Relaxed structures: Ni2In3

Films of Ni2In3 with (10-10) faces were cut to different thicknesses. Each has the bulk's composition, and bare surfaces. The in-plane lattice was held at the bulk's, and all atoms relaxed.

The (10-10) surface of Ni2In3 (P-3m1), 3.8 Å film, relaxed in PBE (VASP):
5
Lattice="4.4318 0 0 0 5.3706 0 0 0 15.5588" pbc="T T F"
In 0 3.33 6.331
Ni 0 0.782 6.865
In 2.216 0 7.779
Ni 0 4.589 8.693
In 0 2.041 9.228

The (10-10) surface of Ni2In3 (P-3m1), 7.7 Å film, relaxed in PBE (VASP):
10
Lattice="4.4318 0 0 0 5.3706 0 0 0 19.3969" pbc="T T F"
In 0 3.351 6.474
Ni 0 0.738 6.743
In 2.216 0.066 7.674
Ni 0 4.612 9.033
In 0 1.871 9.185
In 2.216 3.5 10.212
Ni 2.216 0.759 10.364
In 0 5.305 11.723
Ni 2.216 4.632 12.654
In 2.216 2.02 12.923

The (10-10) surface of Ni2In3 (P-3m1), 11.5 Å film, relaxed in PBE (VASP):
15
Lattice="4.4318 0 0 0 5.3706 0 0 0 23.235" pbc="T T F"
In 0 3.33 6.379
Ni 0 0.69 6.727
In 2.216 5.358 7.671
In 0 1.908 9.098
Ni 0 4.62 9.06
Ni 2.216 0.763 10.34
In 2.216 3.484 10.313
In 0 0 11.618
In 2.216 1.886 12.922
Ni 2.216 4.607 12.895
In 0 3.462 14.137
Ni 0 0.751 14.175
In 2.216 0.012 15.564
Ni 0 4.68 16.508
In 0 2.041 16.856
